Relaxed structures: Pb4CdS5

In Pb4CdS5, one Cd atom in 4 was replaced by Ga or Ag. All runs used one cell of 40 atoms, in which the atoms and the lattice relaxed.

Pb4CdS5 (I4), relaxed in r2SCAN (our DFT code):
{"group": "I4", "cell": {"a": 9.26, "c": 5.973}, "sites": [["Cd", "2a", 0, 0, 0.4732], ["Pb", "8c", 0.1028, 0.2971, 0.9978], ["S", "2a", 0, 0, 0.0191], ["S", "8c", 0.0987, 0.277, 0.5123]]}

Pb4CdS5 (I4), relaxed in r2SCAN+SOC (our DFT code):
{"group": "I4", "cell": {"a": 9.255, "c": 6.006}, "sites": [["Cd", "2a", 0, 0, 0.4697], ["Pb", "8c", 0.1042, 0.2963, 0.9891], ["S", "2a", 0, 0, 0.0244], ["S", "8c", 0.1002, 0.2745, 0.5206]]}

Pb4CdS5 (I4), relaxed in LDA (CP2K):
{"group": "I4", "cell": {"a": 9.029, "c": 5.807}, "sites": [["Cd", "2a", 0, 0, 0.4821], ["Pb", "8c", 0.1003, 0.298, 0.9991], ["S", "2a", 0, 0, 0.0122], ["S", "8c", 0.0978, 0.2814, 0.5105]]}

Ga substituting for Cd in Pb4CdS5 (I4), 1 in 4, relaxed in r2SCAN (our DFT code) (doubtful: the k-mesh, or the interpolation on it, may be too coarse):
{"group": "I4", "cell": {"a": 13.069, "c": 11.964}, "sites": [["Cd", "2a", 0, 0, 0.7656], ["Cd", "4b", 0, 0.5, 0.0129], ["Ga", "2a", 0, 0, 0.2809], ["Pb", "8c", 0.0968, 0.1977, 0.0015], ["Pb", "8c", 0.0973, 0.6996, 0.7516], ["Pb", "8c", 0.098, 0.7015, 0.2527], ["Pb", "8c", 0.0983, 0.2032, 0.5006], ["S", "2a", 0, 0, 0.4784], ["S", "2a", 0, 0, 0.9853], ["S", "4b", 0, 0.5, 0.2407], ["S", "8c", 0.0787, 0.1705, 0.2448], ["S", "8c", 0.0839, 0.1892, 0.7425], ["S", "8c", 0.088, 0.687, 0.4927], ["S", "8c", 0.0893, 0.6893, 0.9927]]}

Ga substituting for Cd in Pb4CdS5 (I4), 1 in 4, relaxed in PBEsol (our DFT code) (doubtful: the k-mesh, or the interpolation on it, may be too coarse):
{"group": "I4", "cell": {"a": 12.899, "c": 11.8}, "sites": [["Cd", "2a", 0, 0, 0.7685], ["Cd", "4b", 0, 0.5, 0.012], ["Ga", "2a", 0, 0, 0.2784], ["Pb", "8c", 0.0988, 0.1979, 0.9995], ["Pb", "8c", 0.0997, 0.7003, 0.2502], ["Pb", "8c", 0.0997, 0.6992, 0.7493], ["Pb", "8c", 0.1, 0.2016, 0.4988], ["S", "2a", 0, 0, 0.4793], ["S", "2a", 0, 0, 0.9901], ["S", "4b", 0, 0.5, 0.2426], ["S", "8c", 0.0809, 0.1725, 0.2456], ["S", "8c", 0.0857, 0.1889, 0.744], ["S", "8c", 0.0898, 0.6879, 0.4951], ["S", "8c", 0.0903, 0.689, 0.9948]]}

Ga substituting for Cd in Pb4CdS5 (I4), 1 in 4, relaxed in r2SCAN+SOC (our DFT code) (doubtful: the k-mesh, or the interpolation on it, may be too coarse):
{"group": "I4", "cell": {"a": 13.063, "c": 12.0}, "sites": [["Cd", "2a", 0, 0, 0.7665], ["Cd", "4b", 0, 0.5, 0.0142], ["Ga", "2a", 0, 0, 0.2812], ["Pb", "8c", 0.0953, 0.198, 0.003], ["Pb", "8c", 0.0958, 0.6996, 0.7535], ["Pb", "8c", 0.0967, 0.2041, 0.5026], ["Pb", "8c", 0.097, 0.7021, 0.2545], ["S", "2a", 0, 0, 0.4768], ["S", "2a", 0, 0, 0.9845], ["S", "4b", 0, 0.5, 0.2386], ["S", "8c", 0.0783, 0.1692, 0.244], ["S", "8c", 0.0828, 0.189, 0.7417], ["S", "8c", 0.0872, 0.6861, 0.4901], ["S", "8c", 0.0888, 0.6889, 0.9905]]}

Ga substituting for Cd in Pb4CdS5 (I4), 1 in 4, relaxed in HSE06 (our DFT code):
{"group": "I4", "cell": {"a": 13.073, "c": 11.931}, "sites": [["Cd", "2a", 0, 0, 0.7654], ["Cd", "4b", 0, 0.5, 0.0142], ["Ga", "2a", 0, 0, 0.2788], ["Pb", "8c", 0.0959, 0.1979, 0.0028], ["Pb", "8c", 0.0966, 0.6997, 0.7516], ["Pb", "8c", 0.0968, 0.7014, 0.2524], ["Pb", "8c", 0.0974, 0.2028, 0.5011], ["S", "2a", 0, 0, 0.4794], ["S", "2a", 0, 0, 0.9851], ["S", "4b", 0, 0.5, 0.2401], ["S", "8c", 0.0818, 0.1736, 0.2445], ["S", "8c", 0.0864, 0.1894, 0.7426], ["S", "8c", 0.0873, 0.6867, 0.4921], ["S", "8c", 0.0897, 0.6895, 0.9924]]}

Ga substituting for Cd in Pb4CdS5 (I4), 1 in 4, relaxed in LDA (CP2K) (doubtful: the k-mesh, or the interpolation on it, may be too coarse):
{"group": "I4", "cell": {"a": 12.736, "c": 11.632}, "sites": [["Cd", "2a", 0, 0, 0.766], ["Cd", "4b", 0, 0.5, 0.0084], ["Ga", "2a", 0, 0, 0.2757], ["Pb", "8c", 0.0986, 0.1978, 0.0007], ["Pb", "8c", 0.0995, 0.7004, 0.2512], ["Pb", "8c", 0.0997, 0.2014, 0.5], ["Pb", "8c", 0.0999, 0.699, 0.7506], ["S", "2a", 0, 0, 0.4795], ["S", "2a", 0, 0, 0.9915], ["S", "4b", 0, 0.5, 0.2442], ["S", "8c", 0.0819, 0.1737, 0.2448], ["S", "8c", 0.0863, 0.1905, 0.7433], ["S", "8c", 0.0912, 0.6896, 0.4945], ["S", "8c", 0.0915, 0.6906, 0.9941]]}

Ag substituting for Cd in Pb4CdS5 (I4), 1 in 4, relaxed in r2SCAN (our DFT code):
{"group": "I4", "cell": {"a": 13.073, "c": 11.85}, "sites": [["Ag", "2a", 0, 0, 0.2506], ["Cd", "2a", 0, 0, 0.7477], ["Cd", "4b", 0, 0.5, 0.0105], ["Pb", "8c", 0.0967, 0.199, 0.9985], ["Pb", "8c", 0.0967, 0.1993, 0.4987], ["Pb", "8c", 0.0968, 0.7008, 0.2494], ["Pb", "8c", 0.0993, 0.6989, 0.7494], ["S", "2a", 0, 0, 0.5216], ["S", "2a", 0, 0, 0.973], ["S", "4b", 0, 0.5, 0.2432], ["S", "8c", 0.091, 0.6881, 0.4963], ["S", "8c", 0.0912, 0.6883, 0.9965], ["S", "8c", 0.0939, 0.1892, 0.2474], ["S", "8c", 0.0954, 0.1953, 0.7473]]}

Ag substituting for Cd in Pb4CdS5 (I4), 1 in 4, relaxed in PBEsol (our DFT code):
{"group": "I4", "cell": {"a": 12.908, "c": 11.716}, "sites": [["Ag", "2a", 0, 0, 0.2539], ["Cd", "2a", 0, 0, 0.7467], ["Cd", "4b", 0, 0.5, 0.0103], ["Pb", "8c", 0.0977, 0.7002, 0.2488], ["Pb", "8c", 0.0981, 0.1981, 0.9985], ["Pb", "8c", 0.0983, 0.1988, 0.4981], ["Pb", "8c", 0.1009, 0.6987, 0.7488], ["S", "2a", 0, 0, 0.5215], ["S", "2a", 0, 0, 0.9708], ["S", "4b", 0, 0.5, 0.2441], ["S", "8c", 0.092, 0.6882, 0.4968], ["S", "8c", 0.0921, 0.6885, 0.997], ["S", "8c", 0.0931, 0.1861, 0.2478], ["S", "8c", 0.0955, 0.1958, 0.7474]]}

Ag substituting for Cd in Pb4CdS5 (I4), 1 in 4, relaxed in r2SCAN+SOC (our DFT code):
{"group": "I4", "cell": {"a": 13.056, "c": 11.839}, "sites": [["Ag", "2a", 0, 0, 0.2508], ["Cd", "2a", 0, 0, 0.7478], ["Cd", "4b", 0, 0.5, 0.0106], ["Pb", "8c", 0.0956, 0.1995, 0.9994], ["Pb", "8c", 0.0956, 0.1998, 0.4994], ["Pb", "8c", 0.0961, 0.7012, 0.2503], ["Pb", "8c", 0.0988, 0.6994, 0.7504], ["S", "2a", 0, 0, 0.5206], ["S", "2a", 0, 0, 0.9739], ["S", "4b", 0, 0.5, 0.2428], ["S", "8c", 0.0903, 0.6878, 0.4952], ["S", "8c", 0.0905, 0.6881, 0.9955], ["S", "8c", 0.0931, 0.1886, 0.2468], ["S", "8c", 0.0945, 0.1949, 0.7467]]}

Ag substituting for Cd in Pb4CdS5 (I4), 1 in 4, relaxed in HSE06 (our DFT code):
{"group": "I4", "cell": {"a": 13.082, "c": 11.802}, "sites": [["Ag", "2a", 0, 0, 0.2566], ["Cd", "2a", 0, 0, 0.7475], ["Cd", "4b", 0, 0.5, 0.0122], ["Pb", "8c", 0.0949, 0.1993, 0.9983], ["Pb", "8c", 0.0951, 0.2, 0.4988], ["Pb", "8c", 0.0972, 0.701, 0.2491], ["Pb", "8c", 0.0993, 0.6984, 0.749], ["S", "2a", 0, 0, 0.5188], ["S", "2a", 0, 0, 0.9743], ["S", "4b", 0, 0.5, 0.243], ["S", "8c", 0.0914, 0.6881, 0.4961], ["S", "8c", 0.0916, 0.6884, 0.9963], ["S", "8c", 0.0955, 0.1916, 0.2472], ["S", "8c", 0.0961, 0.1942, 0.747]]}
